Relaxed structures: LiICl2

Hydrostatic pressure was applied to LiICl2. The atoms and the lattice relaxed at each pressure.

LiICl2 (R-3m), unstable to distortion according to a learned potential, relaxed in PBE+D3(BJ) (GPAW):
{"group": "R-3m", "cell": {"a": 6.683, "c": 9.622}, "sites": [["Cl", "6c", 0, 0, 0.2346], ["I", "3b", 0, 0, 0.5], ["Li", "3a", 0, 0, 0]]}

LiICl2 (R-3m), at 1.5 GPa, relaxed in PBE+D3(BJ) (GPAW):
{"group": "R-3m", "cell": {"a": 6.311, "c": 9.592}, "sites": [["Cl", "6c", 0, 0, 0.2357], ["I", "3b", 0, 0, 0.5], ["Li", "3a", 0, 0, 0]]}

LiICl2 (R-3m), at 3 GPa, relaxed in PBE+D3(BJ) (GPAW):
{"group": "R-3m", "cell": {"a": 6.101, "c": 9.568}, "sites": [["Cl", "6c", 0, 0, 0.2365], ["I", "3b", 0, 0, 0.5], ["Li", "3a", 0, 0, 0]]}

LiICl2 (R-3m), at 4.5 GPa, relaxed in PBE+D3(BJ) (GPAW):
{"group": "R-3m", "cell": {"a": 5.95, "c": 9.547}, "sites": [["Cl", "6c", 0, 0, 0.2372], ["I", "3b", 0, 0, 0.5], ["Li", "3a", 0, 0, 0]]}
